Relaxed structures: Sc2AlN3

In Sc2AlN3, every Al atom was replaced by B, Ga, Y or In. Each began in the structure of Sc2AlN3, and the atoms and the lattice relaxed within its symmetry.

Sc2BN3 (P-3m1), unstable to distortion according to a learned potential, relaxed in LDA (CP2K):
{"group": "P-3m1", "cell": {"a": 2.967, "c": 7.07}, "sites": [["B", "1b", 0, 0, 0.5], ["N", "1a", 0, 0, 0], ["N", "2d", "1/3", "2/3", 0.3678], ["Sc", "2d", "1/3", "2/3", 0.8138]]}

Sc2GaN3 (P-3m1), held on the lattice of Sc2AlN3, relaxed in PBEsol (VASP):
{"group": "P-3m1", "cell": {"a": 3.078, "c": 7.485}, "sites": [["Ga", "1b", 0, 0, 0.5], ["N", "1a", 0, 0, 0], ["N", "2d", "1/3", "2/3", 0.3432], ["Sc", "2d", "1/3", "2/3", 0.8263]]}

Sc2GaN3 (P-3m1), held on the lattice of Sc2AlN3, relaxed in LDA (CP2K):
{"group": "P-3m1", "cell": {"a": 3.049, "c": 7.413}, "sites": [["Ga", "1b", 0, 0, 0.5], ["N", "1a", 0, 0, 0], ["N", "2d", "1/3", "2/3", 0.3425], ["Sc", "2d", "1/3", "2/3", 0.8264]]}
